Relaxed structures: Y

In pure Y, every Y atom was replaced by Sc or Zn. Each began in the structure of Y, and the atoms and the lattice relaxed within its symmetry.

Y (P63/mmc), relaxed in revPBE (SIESTA):
{"group": "P6_3/mmc", "cell": {"a": 3.673, "c": 5.748}, "sites": [["Y", "2c", "1/3", "2/3", 0.25]]}
